Relaxed structures: Rb2Sn2PSb

In Rb2Sn2PSb, every Rb atom was replaced by K or Cs. Each began in the structure of Rb2Sn2PSb, and the atoms and the lattice relaxed within its symmetry.

Rb2Sn2PSb (P3m1), relaxed in PBEsol (our DFT code):
{"group": "P3m1", "cell": {"a": 4.226, "c": 13.262}, "sites": [["P", "1b", "1/3", "2/3", 0.8237], ["Rb", "1a", 0, 0, 0.9959], ["Rb", "1b", "1/3", "2/3", 0.521], ["Sb", "1a", 0, 0, 0.3232], ["Sn", "1c", "2/3", "1/3", 0.2123], ["Sn", "1c", "2/3", "1/3", 0.7349]]}

Rb2Sn2PSb (P3m1), relaxed in r2SCAN (our DFT code):
{"group": "P3m1", "cell": {"a": 4.265, "c": 13.453}, "sites": [["P", "1b", "1/3", "2/3", 0.8224], ["Rb", "1a", 0, 0, 0.9968], ["Rb", "1b", "1/3", "2/3", 0.521], ["Sb", "1a", 0, 0, 0.3221], ["Sn", "1c", "2/3", "1/3", 0.2135], ["Sn", "1c", "2/3", "1/3", 0.7352]]}

Rb2Sn2PSb (P3m1), relaxed in MS2 (VASP):
{"group": "P3m1", "cell": {"a": 4.222, "c": 13.603}, "sites": [["P", "1a", 0, 0, 0.1772], ["Rb", "1a", 0, 0, 0.479], ["Rb", "1c", "2/3", "1/3", 0.0026], ["Sb", "1c", "2/3", "1/3", 0.6788], ["Sn", "1b", "1/3", "2/3", 0.2646], ["Sn", "1b", "1/3", "2/3", 0.7869]]}

Rb2Sn2PSb (P3m1), relaxed in LDA (CP2K):
{"group": "P3m1", "cell": {"a": 4.174, "c": 13.053}, "sites": [["P", "1a", 0, 0, 0.176], ["Rb", "1a", 0, 0, 0.4784], ["Rb", "1c", "2/3", "1/3", 0.0027], ["Sb", "1c", "2/3", "1/3", 0.6773], ["Sn", "1b", "1/3", "2/3", 0.2663], ["Sn", "1b", "1/3", "2/3", 0.7885]]}

K2Sn2PSb (P3m1), relaxed in HSE06 (our DFT code):
{"group": "P3m1", "cell": {"a": 4.199, "c": 13.037}, "sites": [["K", "1a", 0, 0, 0.996], ["K", "1b", "1/3", "2/3", 0.5207], ["P", "1b", "1/3", "2/3", 0.8251], ["Sb", "1a", 0, 0, 0.3244], ["Sn", "1c", "2/3", "1/3", 0.2109], ["Sn", "1c", "2/3", "1/3", 0.7339]]}

K2Sn2PSb (P3m1), relaxed in PBEsol (our DFT code):
{"group": "P3m1", "cell": {"a": 4.181, "c": 12.783}, "sites": [["K", "1b", "1/3", "2/3", 0.9953], ["K", "1c", "2/3", "1/3", 0.5214], ["P", "1c", "2/3", "1/3", 0.8266], ["Sb", "1b", "1/3", "2/3", 0.3259], ["Sn", "1a", 0, 0, 0.209], ["Sn", "1a", 0, 0, 0.7328]]}

K2Sn2PSb (P3m1), relaxed in r2SCAN (our DFT code):
{"group": "P3m1", "cell": {"a": 4.222, "c": 12.889}, "sites": [["K", "1a", 0, 0, 0.4788], ["K", "1c", "2/3", "1/3", 0.004], ["P", "1a", 0, 0, 0.1745], ["Sb", "1c", "2/3", "1/3", 0.6749], ["Sn", "1b", "1/3", "2/3", 0.2669], ["Sn", "1b", "1/3", "2/3", 0.7899]]}

K2Sn2PSb (P3m1), relaxed in MS2 (VASP):
{"group": "P3m1", "cell": {"a": 4.172, "c": 13.093}, "sites": [["K", "1a", 0, 0, 0.9968], ["K", "1b", "1/3", "2/3", 0.5213], ["P", "1b", "1/3", "2/3", 0.8257], ["Sb", "1a", 0, 0, 0.3238], ["Sn", "1c", "2/3", "1/3", 0.2097], ["Sn", "1c", "2/3", "1/3", 0.7335]]}

K2Sn2PSb (P3m1), relaxed in LDA (CP2K):
{"group": "P3m1", "cell": {"a": 4.134, "c": 12.493}, "sites": [["K", "1a", 0, 0, 0.9966], ["K", "1b", "1/3", "2/3", 0.5217], ["P", "1b", "1/3", "2/3", 0.8271], ["Sb", "1a", 0, 0, 0.326], ["Sn", "1c", "2/3", "1/3", 0.2082], ["Sn", "1c", "2/3", "1/3", 0.7312]]}

Cs2Sn2PSb (P3m1), relaxed in PBEsol (our DFT code):
{"group": "P3m1", "cell": {"a": 4.277, "c": 13.752}, "sites": [["Cs", "1a", 0, 0, 0.4796], ["Cs", "1c", "2/3", "1/3", 0.004], ["P", "1a", 0, 0, 0.1791], ["Sb", "1c", "2/3", "1/3", 0.6789], ["Sn", "1b", "1/3", "2/3", 0.2632], ["Sn", "1b", "1/3", "2/3", 0.7844]]}

Cs2Sn2PSb (P3m1), relaxed in r2SCAN (our DFT code):
{"group": "P3m1", "cell": {"a": 4.315, "c": 14.084}, "sites": [["Cs", "1b", "1/3", "2/3", 0.9971], ["Cs", "1c", "2/3", "1/3", 0.5204], ["P", "1c", "2/3", "1/3", 0.8191], ["Sb", "1b", "1/3", "2/3", 0.3196], ["Sn", "1a", 0, 0, 0.2173], ["Sn", "1a", 0, 0, 0.7374]]}

Cs2Sn2PSb (P3m1), relaxed in SOGGA11 (VASP):
{"group": "P3m1", "cell": {"a": 4.353, "c": 14.803}, "sites": [["Cs", "1a", 0, 0, 0.9921], ["Cs", "1b", "1/3", "2/3", 0.5178], ["P", "1b", "1/3", "2/3", 0.8188], ["Sb", "1a", 0, 0, 0.3202], ["Sn", "1c", "2/3", "1/3", 0.2212], ["Sn", "1c", "2/3", "1/3", 0.7409]]}

Cs2Sn2PSb (P3m1), relaxed in MS2 (VASP):
{"group": "P3m1", "cell": {"a": 4.279, "c": 14.133}, "sites": [["Cs", "1a", 0, 0, 0.9975], ["Cs", "1b", "1/3", "2/3", 0.5205], ["P", "1b", "1/3", "2/3", 0.8195], ["Sb", "1a", 0, 0, 0.3193], ["Sn", "1c", "2/3", "1/3", 0.2168], ["Sn", "1c", "2/3", "1/3", 0.7372]]}

Cs2Sn2PSb (P3m1), relaxed in LDA (CP2K):
{"group": "P3m1", "cell": {"a": 4.239, "c": 13.546}, "sites": [["Cs", "1a", 0, 0, 0.9975], ["Cs", "1b", "1/3", "2/3", 0.5215], ["P", "1b", "1/3", "2/3", 0.8209], ["Sb", "1a", 0, 0, 0.3201], ["Sn", "1c", "2/3", "1/3", 0.215], ["Sn", "1c", "2/3", "1/3", 0.7359]]}

K2Sn2PSb (P3m1), held on the lattice of Rb2Sn2PSb, relaxed in HSE06 (our DFT code):
{"group": "P3m1", "cell": {"a": 4.249, "c": 13.536}, "sites": [["K", "1a", 0, 0, 0.4815], ["K", "1c", "2/3", "1/3", 0.0058], ["P", "1a", 0, 0, 0.1756], ["Sb", "1c", "2/3", "1/3", 0.6767], ["Sn", "1b", "1/3", "2/3", 0.2637], ["Sn", "1b", "1/3", "2/3", 0.7858]]}

K2Sn2PSb (P3m1), held on the lattice of Rb2Sn2PSb, relaxed in PBEsol (our DFT code):
{"group": "P3m1", "cell": {"a": 4.224, "c": 13.268}, "sites": [["K", "1b", "1/3", "2/3", 0.9935], ["K", "1c", "2/3", "1/3", 0.5196], ["P", "1c", "2/3", "1/3", 0.8258], ["Sb", "1b", "1/3", "2/3", 0.3247], ["Sn", "1a", 0, 0, 0.2122], ["Sn", "1a", 0, 0, 0.7352]]}

K2Sn2PSb (P3m1), held on the lattice of Rb2Sn2PSb, relaxed in r2SCAN (our DFT code):
{"group": "P3m1", "cell": {"a": 4.265, "c": 13.455}, "sites": [["K", "1a", 0, 0, 0.9941], ["K", "1b", "1/3", "2/3", 0.5191], ["P", "1b", "1/3", "2/3", 0.8248], ["Sb", "1a", 0, 0, 0.3237], ["Sn", "1c", "2/3", "1/3", 0.2135], ["Sn", "1c", "2/3", "1/3", 0.7357]]}

K2Sn2PSb (P3m1), held on the lattice of Rb2Sn2PSb, relaxed in MS2 (VASP):
{"group": "P3m1", "cell": {"a": 4.225, "c": 13.599}, "sites": [["K", "1a", 0, 0, 0.4805], ["K", "1c", "2/3", "1/3", 0.0047], ["P", "1a", 0, 0, 0.1752], ["Sb", "1c", "2/3", "1/3", 0.6776], ["Sn", "1b", "1/3", "2/3", 0.2641], ["Sn", "1b", "1/3", "2/3", 0.787]]}

K2Sn2PSb (P3m1), held on the lattice of Rb2Sn2PSb, relaxed in LDA (CP2K):
{"group": "P3m1", "cell": {"a": 4.174, "c": 13.053}, "sites": [["K", "1a", 0, 0, 0.9951], ["K", "1b", "1/3", "2/3", 0.5202], ["P", "1b", "1/3", "2/3", 0.8261], ["Sb", "1a", 0, 0, 0.3243], ["Sn", "1c", "2/3", "1/3", 0.2115], ["Sn", "1c", "2/3", "1/3", 0.7338]]}
